Monoclinic YNiZn3 from first principles

The starting structure is a calculated one from the Alexandria database (agm005868911).

How was it computed?
We optimised the atoms and lattice with plane-wave PBEsol, keeping the symmetry. We then ran the hybrid HSE06 on the result. For comparison we relaxed it with the machine-learned potential PET-OMat-S.

Computing times, on virtual CPUs of a shared AMD EPYC server
Method | k-points | One run
PBEsol | 6×9×5 | 63 s on 1 CPU
r2SCAN | 6×9×5 | 75 s on 1 CPU
HSE06 | 6×9×5 | 1.8 min on 8 CPUs
HSE12s | 6×9×5 | 89 s on 8 CPUs
PET-OMat-S | n/a | under 1 s on 1 CPU
PBEsol+DMFT (w2dynamics) | 8×6×6 | not given
One run is the wall time to compute the 10-atom cell from scratch, at fixed geometry with those k-points, plus any analysis of its bands, orbitals and charges, which differs between methods. DMFT's k-points and times are for primitive cells, which can have fewer atoms, and one run covers its bands and all the iterations of its loop.

The properties listed below are for a state with no moment on Ni. HSE06 tends to make a metal's bands too wide and its moments too large, so a GGA is often nearer to measurement. The density of states is a broadened average over interpolated bands, and can be 20% or more from the value at the Fermi level itself.

Where are the atoms?
The crystal is monoclinic (P21/m). Its primitive cell in JSON:
{"lattice_angstrom": [[6.2363, 0.0, 0.0473], [0.0, 4.0227, 0.0], [-1.5618, 0.0, 6.5022]], "species": ["Ni", "Ni", "Zn", "Zn", "Zn", "Zn", "Zn", "Zn", "Y", "Y"], "fractional": [[0.4719, 0.75, 0.7464], [0.5281, 0.25, 0.2536], [0.0823, 0.75, 0.6487], [0.9177, 0.25, 0.3513], [0.6671, 0.75, 0.4721], [0.3329, 0.25, 0.5279], [0.6718, 0.75, 0.0996], [0.3282, 0.25, 0.9004], [0.2042, 0.75, 0.1865], [0.7958, 0.25, 0.8135]]}

What does the calculation predict?
Property | PBEsol | HSE06 | PET-OMat-S
Formation energy (eV/atom) | −0.315 | n/a | −0.329
Volume per atom (Å³) | 16.34 | n/a | 17.21
Bulk modulus (GPa) | 91 | n/a | 79
Density of states at E_F (states/eV per atom) | 0.64 | 0.50 | n/a
Shear modulus (GPa) | 28 | n/a | 25
Debye temperature from elasticity (K) | 266 | n/a | 253

It has no band gap in PBEsol. It has none in HSE06 or HSE12s either. Dynamical mean-field theory (PBEsol+DMFT in w2dynamics; U = 8.5 eV and J = 0.93 eV on Ni d) describes the paramagnet at 600 K. Such results depend on U and J. The paramagnet is a Fermi liquid. It has a mass enhancement of 1.1 and no large unscreened d moment.

What is known of its stability?
At 0 K, PBEsol finds no imaginary vibration at the zone centre.